Hexagonal WNi2Al from first principles

This crystal was derived from NbNi2Al (P63/mmc) by replacing Nb by W.

Structure relaxed by r2SCAN in our DFT code. Relaxed separately: PBEsol (our DFT code).

Computing times, on virtual CPUs of a shared AMD EPYC server
Method | k-points | One run
r2SCAN (our DFT code) | 11×11×5 | 34 s on 1 CPU
PBEsol (our DFT code) | 11×11×5 | 27 s on 1 CPU
OFR2 (VASP) | 11×11×5 | not given
SCAN (GPAW) | 11×11×5 | not given
HSE06 (our DFT code) | 9×9×4 | 29 s on 6 CPUs
PBEsol+DMFT (w2dynamics) | 14×14×8 | not given
One run is the wall time to compute the 8-atom cell from scratch, at fixed geometry with those k-points, plus any analysis of its bands, orbitals and charges, which differs between methods. DMFT's k-points and times are for primitive cells, which can have fewer atoms, and one run covers its bands and all the iterations of its loop.

The properties listed below are for a state with no moment on Ni. The resistivity is only the part that phonons cause in a perfect, ordered crystal, by the Boltzmann equation with harmonic phonons and no thermal expansion. In tests, half of 74 compounds measured 1.1 to 2 times r2SCAN's value, or 1.2 to 2.1 times PBEsol's, in part from their defects. A quarter measured more, carbides often several times as much, and a few about a third less than was computed. Spin-orbit coupling is left out, and can matter with W: in tests with Ta, W, Re, Ir and Pt, leaving it out put the resistivity 4 to 36% low. With a mean free path under about 3 nm a real metal's resistivity begins to saturate. That is left out, and may be why PBEsol puts titanium's and vanadium's about 25% high. Vanadium's is 60% high in r2SCAN, which makes its coupling too strong. The mean over directions is the inverse of the mean conductivity, and is near a polycrystal's value.

Property | Method and value
Formation energy (eV/atom) | r2SCAN gives −0.147, PBEsol gives −0.182
Volume per atom (Å³) | r2SCAN gives 12.78, PBEsol gives 12.70
Resistivity from phonons at 300 K (mean over directions), in μΩ cm | r2SCAN gives 100.0, PBEsol gives 83.6
Bulk modulus (GPa) | PBEsol gives 228

It has no band gap in r2SCAN, and the states at the Fermi level are mainly Ni d and W d. It has none in HSE06 either. Dynamical mean-field theory (PBEsol+DMFT in w2dynamics; U = 8.5 eV and J = 0.93 eV on Ni d) describes the paramagnet at 600 K. Such results depend on U and J. The paramagnet is a Fermi liquid. It has a mass enhancement of 1.2 and no large unscreened d moment.

At 0 K, r2SCAN finds no imaginary vibration in a supercell of 256 atoms, though the machine-learned potential SevenNet-0 finds it unstable, with imaginary vibration in a supercell of 32 atoms (down to 26i cm⁻¹).

The crystal is hexagonal (P63/mmc). Its primitive cell in extended XYZ format, in Å:
8
Lattice="3.9745 0 0 -1.9873 3.4421 0 0 0 7.4726" pbc="T T T"
Al 0 0 0
Al 0 0 3.736
Ni 0 2.295 4.394
Ni 1.987 1.147 3.079
Ni 1.987 1.147 0.658
Ni 0 2.295 6.815
W 0 2.295 1.868
W 1.987 1.147 5.604